ScInBr6 (Fm-3m)

ScInBr6 was built from YGaF6 (Fm-3m) by replacing F by Br, then replacing Y by Sc, then replacing Ga by In.

HSE06: hybrid DFT (VASP), gave the structure
r2SCAN: meta-GGA DFT (VASP), relaxed for itself
PBEsol+SOC: plane-wave DFT (GPAW), at the HSE06 geometry

Computing times, on virtual CPUs of a shared Intel Xeon server
Method | k-points | One run
HSE06 (VASP) | 2×2×2 | not given
r2SCAN (VASP) | 4×4×4 | not given
PBEsol+SOC (GPAW) | 4×4×4 | 80 s on 2 CPUs
TASK (GPAW) | 4×4×4 | 3.3 min on 2 CPUs
MS2 (GPAW) | 4×4×4 | 4 min on 2 CPUs
DD-r2SCANH (VASP) | 2×2×2 | not given
One run is the wall time to compute the 8-atom cell from scratch, at fixed geometry with those k-points, plus any analysis of its bands, orbitals and charges, which differs between methods. One run of DD-r2SCANH (VASP) leaves out the run for its permittivity. Semilocal runs correct the energies, forces and stresses of HSE06 (VASP) for a coarse k-mesh, and a single run's time leaves them out.

A machine-learned potential finds that this structure, once disturbed, distorts and gains at least 109 meV per atom. The formation energy's elemental references include the Br2 molecule. The HSE06 k-mesh is coarse, which can put its gap about 0.05 eV off.

data_ScInBr6
_symmetry_space_group_name_H-M 'Fm-3m'
_symmetry_Int_Tables_number 225
_cell_length_a 10.632
_cell_length_b 10.632
_cell_length_c 10.632
_cell_angle_alpha 90
_cell_angle_beta 90
_cell_angle_gamma 90
loop_
_atom_site_label
_atom_site_fract_x
_atom_site_fract_y
_atom_site_fract_z
Br1 0 0 0.2485
In1 0 0 0.5
Sc1 0 0 0

Sc has 6 Br at 2.64 Å; In has 6 Br at 2.67 Å.

Property | Method and value
Band gap (eV) | HSE06 gives 1.98, r2SCAN gives 1.39, PBEsol+SOC gives 0.75
Formation energy (eV/atom) | HSE06 gives −1.274, r2SCAN gives −1.395
Volume per atom (Å³) | HSE06 gives 37.55, r2SCAN gives 37.65
Harmonic-mean electron mass (m_e) | HSE06 gives 0.247, PBEsol+SOC gives 0.217
Harmonic-mean hole mass (m_e) | PBEsol+SOC gives 1.11

In HSE06 the gap is direct; the valence edge is mainly Br p. TASK in the program GPAW disagrees on the harmonic-mean electron mass, giving 0.431 m_e. The hybrid DD-r2SCANH in the program VASP disagrees on the band gap, giving 2.79 eV.

At 0 K, PBEsol in the program VASP finds it unstable, with imaginary vibration at the zone centre (down to 47i cm⁻¹).